Relaxed structures: Zn2HgTe3

In Zn2HgTe3, every Te atom was replaced by S or Se. Each began in the structure of Zn2HgTe3, and the atoms and the lattice relaxed within its symmetry.

Zn2HgTe3 (I212121), relaxed in OFR2 (VASP):
{"group": "I2_12_12_1", "cell": {"a": 4.414, "b": 7.473, "c": 19.67}, "sites": [["Hg", "4c", 0, 0.25, 0.1671], ["Te", "4a", 0.1943, 0.5, 0.75], ["Te", "4c", 0, 0.25, 0.4163], ["Te", "4c", 0, 0.25, 0.9245], ["Zn", "4b", 0.25, 0.4946, 0.5], ["Zn", "4c", 0, 0.25, 0.6627]]}

Zn2HgTe3 (I212121), relaxed in r2SCAN+SOC (our DFT code):
{"group": "I2_12_12_1", "cell": {"a": 4.444, "b": 7.532, "c": 19.836}, "sites": [["Hg", "4c", 0, 0.25, 0.3331], ["Te", "4a", 0.1997, 0, 0.75], ["Te", "4c", 0, 0.25, 0.0837], ["Te", "4c", 0, 0.25, 0.576], ["Zn", "4b", 0.25, 0.0052, 0], ["Zn", "4c", 0, 0.25, 0.8369]]}

Zn2HgTe3 (I212121), relaxed in HSE06 (our DFT code):
{"group": "I2_12_12_1", "cell": {"a": 4.452, "b": 7.56, "c": 19.834}, "sites": [["Hg", "4c", 0, 0.25, 0.6666], ["Te", "4a", 0.2046, 0.5, 0.25], ["Te", "4c", 0, 0.25, 0.4236], ["Te", "4c", 0, 0.25, 0.9163], ["Zn", "4b", 0.25, 0.4949, 0], ["Zn", "4c", 0, 0.25, 0.1635]]}

Zn2HgTe3 (I212121), relaxed in HISS (our DFT code):
{"group": "I2_12_12_1", "cell": {"a": 4.427, "b": 7.521, "c": 19.74}, "sites": [["Hg", "4c", 0, 0.25, 0.8335], ["Te", "4a", 0.2061, 0, 0.25], ["Te", "4c", 0, 0.25, 0.0765], ["Te", "4c", 0, 0.25, 0.5837], ["Zn", "4b", 0.25, 0.005, 0.5], ["Zn", "4c", 0, 0.25, 0.3363]]}

Zn2HgTe3 (I212121), relaxed in LDA (CP2K):
{"group": "I2_12_12_1", "cell": {"a": 4.379, "b": 7.421, "c": 19.48}, "sites": [["Hg", "4c", 0, 0.25, 0.1676], ["Te", "4a", 0.1911, 0.5, 0.75], ["Te", "4c", 0, 0.25, 0.4164], ["Te", "4c", 0, 0.25, 0.9244], ["Zn", "4b", 0.25, 0.4943, 0.5], ["Zn", "4c", 0, 0.25, 0.6622]]}

Zn2HgS3 (I212121), relaxed in PBEsol (our DFT code):
{"group": "I2_12_12_1", "cell": {"a": 3.903, "b": 6.585, "c": 17.651}, "sites": [["Hg", "4c", 0, 0.25, 0.6682], ["S", "4a", 0.1754, 0.5, 0.25], ["S", "4c", 0, 0.25, 0.4257], ["S", "4c", 0, 0.25, 0.9167], ["Zn", "4b", 0.25, 0.4957, 0], ["Zn", "4c", 0, 0.25, 0.1613]]}

Zn2HgS3 (I212121), relaxed in HSE06 (our DFT code):
{"group": "I2_12_12_1", "cell": {"a": 3.938, "b": 6.653, "c": 17.928}, "sites": [["Hg", "4c", 0, 0.25, 0.3325], ["S", "4a", 0.1845, 0, 0.75], ["S", "4c", 0, 0.25, 0.0835], ["S", "4c", 0, 0.25, 0.575], ["Zn", "4b", 0.25, 0.0037, 0], ["Zn", "4c", 0, 0.25, 0.8377]]}

Zn2HgSe3 (I212121), relaxed in PBEsol (our DFT code):
{"group": "I2_12_12_1", "cell": {"a": 4.101, "b": 6.932, "c": 18.402}, "sites": [["Hg", "4c", 0, 0.25, 0.3319], ["Se", "4a", 0.1813, 0, 0.75], ["Se", "4c", 0, 0.25, 0.0833], ["Se", "4c", 0, 0.25, 0.5749], ["Zn", "4b", 0.25, 0.0047, 0], ["Zn", "4c", 0, 0.25, 0.8385]]}

Zn2HgSe3 (I212121), relaxed in OFR2 (VASP):
{"group": "I2_12_12_1", "cell": {"a": 4.105, "b": 6.926, "c": 18.518}, "sites": [["Hg", "4c", 0, 0.25, 0.6683], ["Se", "4a", 0.1771, 0.5, 0.25], ["Se", "4c", 0, 0.25, 0.4252], ["Se", "4c", 0, 0.25, 0.9168], ["Zn", "4b", 0.25, 0.4961, 0], ["Zn", "4c", 0, 0.25, 0.1612]]}

Zn2HgSe3 (I212121), relaxed in r2SCAN+SOC (our DFT code):
{"group": "I2_12_12_1", "cell": {"a": 4.123, "b": 6.966, "c": 18.628}, "sites": [["Hg", "4c", 0, 0.25, 0.3322], ["Se", "4a", 0.1847, 0, 0.75], ["Se", "4c", 0, 0.25, 0.0835], ["Se", "4c", 0, 0.25, 0.5751], ["Zn", "4b", 0.25, 0.0041, 0], ["Zn", "4c", 0, 0.25, 0.8379]]}

Zn2HgSe3 (I212121), relaxed in HSE06 (our DFT code):
{"group": "I2_12_12_1", "cell": {"a": 4.135, "b": 7.0, "c": 18.674}, "sites": [["Hg", "4c", 0, 0.25, 0.8327], ["Se", "4a", 0.191, 0, 0.25], ["Se", "4c", 0, 0.25, 0.0755], ["Se", "4c", 0, 0.25, 0.5835], ["Zn", "4b", 0.25, 0.0042, 0.5], ["Zn", "4c", 0, 0.25, 0.3374]]}

Zn2HgSe3 (I212121), relaxed in HISS (our DFT code):
{"group": "I2_12_12_1", "cell": {"a": 4.111, "b": 6.957, "c": 18.58}, "sites": [["Hg", "4c", 0, 0.25, 0.3329], ["Se", "4a", 0.1927, 0, 0.75], ["Se", "4c", 0, 0.25, 0.0836], ["Se", "4c", 0, 0.25, 0.5755], ["Zn", "4b", 0.25, 0.0042, 0], ["Zn", "4c", 0, 0.25, 0.8372]]}

Zn2HgSe3 (I212121), relaxed in LDA (CP2K):
{"group": "I2_12_12_1", "cell": {"a": 4.069, "b": 6.881, "c": 18.271}, "sites": [["Hg", "4c", 0, 0.25, 0.8319], ["Se", "4a", 0.1792, 0, 0.25], ["Se", "4c", 0, 0.25, 0.0747], ["Se", "4c", 0, 0.25, 0.5833], ["Zn", "4b", 0.25, 0.005, 0.5], ["Zn", "4c", 0, 0.25, 0.3386]]}
